Relaxed structures: LiBO2

In LiBO2, every Li atom was replaced by Na, Cu or Ag. Each began in the structure of LiBO2, and the atoms and the lattice relaxed within its symmetry.

LiBO2 (P21/c), relaxed in r2SCAN (GPAW):
{"group": "P2_1/c", "cell": {"a": 5.87, "b": 4.357, "c": 6.441, "beta": 115.27}, "sites": [["B", "4e", 0.1241, 0.1748, 0.7723], ["Li", "4e", 0.4344, 0.7144, 0.8448], ["O", "4e", 0.0836, 0.6446, 0.2585], ["O", "4e", 0.3538, 0.2262, 0.3167]]}

CuBO2 (P21/c), relaxed in PBEsol (VASP):
{"group": "P2_1/c", "cell": {"a": 6.476, "b": 4.569, "c": 6.202, "beta": 104.57}, "sites": [["B", "4e", 0.0907, 0.1853, 0.7321], ["Cu", "4e", 0.483, 0.5488, 0.7897], ["O", "4e", 0.06, 0.6164, 0.2368], ["O", "4e", 0.2739, 0.2233, 0.1802]]}
